Relaxed structures: SnSi5Ge6

One point defect at a time was put into SnSi5Ge6: Ge vacancy (site 1 of 6); Ge vacancy (site 5 of 6); O interstitial. The perfect cell has 24 atoms. Its lattice was held, and the atoms relaxed.

A neutral Ge vacancy (site 1 of 6) in SnSi5Ge6 (Pm), 24-atom cell, relaxed in PBE (VASP):
23
Lattice="0 -8.0507 0 6.9776 -4.0253 0.003 0.0042 4.0253 9.867" pbc="T T T"
Ge 6.806 -8.086 2.217
Ge 6.806 -3.99 2.217
Ge 3.613 -6.038 2.423
Ge 3.63 -2.013 2.41
Si 4.67 -8.029 3.313
Sn 1.155 -6.038 3.301
Si 4.67 -4.047 3.313
Sn 1.11 -2.013 3.263
Ge 4.704 -7.993 5.828
Ge 4.704 -4.083 5.828
Ge 1.171 -6.038 5.952
Ge 1.102 -2.013 5.993
Si 2.371 -4.01 6.642
Si 5.787 -2.013 6.569
Si 2.371 -0.016 6.642
Si 5.81 -6.038 6.995
Ge 5.803 -2.013 8.979
Ge 2.36 -4.023 9.082
Ge 2.36 -0.002 9.082
Si 6.927 -7.992 9.663
Si 6.927 -4.084 9.663
Si 3.571 -6.038 9.809
Si 3.529 -2.013 9.864

A neutral Ge vacancy (site 5 of 6) in SnSi5Ge6 (Pm), 24-atom cell, spin-polarized, relaxed in PBE (VASP):
23
Lattice="0 -8.0507 0 6.9776 -4.0253 0.003 0.0042 4.0253 9.867" pbc="T T T"
Si 3.519 -10.051 0.024
Si 3.519 -6.05 0.024
Ge 6.799 -8.051 2.322
Ge 6.856 -4.025 2.33
Ge 3.682 -6.096 2.468
Ge 3.682 -1.954 2.468
Sn 1.2 -6.019 3.311
Si 4.647 -4.025 3.29
Sn 1.2 -2.032 3.311
Si 4.721 -8.051 3.548
Ge 4.671 -4.025 5.749
Ge 1.144 -6.042 5.962
Ge 1.144 -2.009 5.962
Si 5.719 -6.151 6.474
Si 5.719 -1.899 6.474
Si 2.358 -4.025 6.641
Si 2.396 0 6.651
Ge 5.775 -6.061 8.923
Ge 5.775 -1.99 8.923
Ge 2.349 -4.025 9.09
Ge 2.342 0 9.11
Si 6.919 -4.025 9.741
Si 6.947 -8.051 9.777

A neutral O interstitial in SnSi5Ge6 (Pm), 24-atom cell, relaxed in PBE (VASP):
25
Lattice="0 -8.0507 0 6.9776 -4.0253 0.003 0.0042 4.0253 9.867" pbc="T T T"
Si 3.505 -6.036 0.051
Ge 6.937 -8.038 2.244
Ge 6.816 -3.997 2.401
Ge 3.55 -2.034 2.382
Ge 3.564 -6.007 2.456
Si 4.703 -8.065 2.947
Si 4.619 -4.001 3.313
Sn 1.123 -1.998 3.332
Sn 1.119 -6.01 3.37
O 5.089 -8.221 4.519
Ge 4.603 -3.99 5.798
Ge 1.095 -5.999 6.002
Ge 1.105 -2.027 5.964
Ge 4.624 -8.037 6.251
Si 5.768 -5.956 6.721
Si 2.312 -4.009 6.722
Si 2.243 0.008 6.679
Si 5.766 -2.052 6.781
Ge 5.817 -6.005 9.105
Ge 2.382 -0.019 9.064
Ge 2.333 -4.021 9.15
Ge 5.827 -2.066 9.152
Si 0.083 -0.018 9.793
Si 6.948 0 9.862
Si 3.496 1.993 9.861
